Crystal record: Na6ZnSe2S2 (Cmc21)

Na6ZnSe2S2 was modelled from Na6ZnSe4 (P63mc) by replacing 50% of the Se by S in an ordered pattern.

r2SCAN: meta-GGA DFT (VASP), gave the structure
HSE06@PBE: hybrid DFT (GPAW), at the r2SCAN geometry
PBEsol: plane-wave DFT (Quantum ESPRESSO), relaxed for itself

Computing times, on virtual CPUs of a shared server
Method | k-points | One run
r2SCAN (VASP) | 3×3×3 | not given
r2SCAN (GPAW) | 3×3×3 | 6.2 min on 8 CPUs
PBEsol (Quantum ESPRESSO) | 3×3×3 | not given
r2SCAN+D3(BJ) (GPAW) | 3×3×3 | 17 min on 6 CPUs
HSE06@PBE (GPAW) | 2×2×2 | 3.1 min on 6 CPUs
One run is the wall time to compute the 22-atom cell from scratch, at fixed geometry with those k-points, plus any analysis of its bands, orbitals and charges, which differs between methods.

The formation energy's elemental references include the S8 molecule.

data_Na6ZnSe2S2
_symmetry_space_group_name_H-M 'Cmc21'
_symmetry_Int_Tables_number 36
_cell_length_a 9.085
_cell_length_b 15.582
_cell_length_c 7.017
_cell_angle_alpha 90
_cell_angle_beta 90
_cell_angle_gamma 90
loop_
_atom_site_label
_atom_site_fract_x
_atom_site_fract_y
_atom_site_fract_z
Na1 0.2264 0.0699 0.4729
Na2 0 0.1422 0.9439
Na3 0.2854 0.2335 0.1288
Na4 0 0.5304 0.1302
Zn1 0 0.3356 0.2608
Se1 0 0.6682 0.4046
S1 0.2146 0.4063 0.3595
Se2 0 0.1821 0.3586

Band gap (eV): r2SCAN gives 2.46, HSE06@PBE gives 2.83, PBEsol gives 1.79
Formation energy (eV/atom): r2SCAN gives −1.237, PBEsol gives −1.024
Volume per atom (Å³): r2SCAN gives 22.57, PBEsol gives 22.57
Harmonic-mean electron mass (m_e): r2SCAN gives 0.269
Harmonic-mean hole mass (m_e): r2SCAN gives 0.75

In r2SCAN the gap is direct; the valence edge is mainly Se p and S p; the conduction edge is mainly Na s, S s and Zn s.

At 0 K, the machine-learned potential PET-OMat-S finds no imaginary vibration in a supercell of 44 atoms.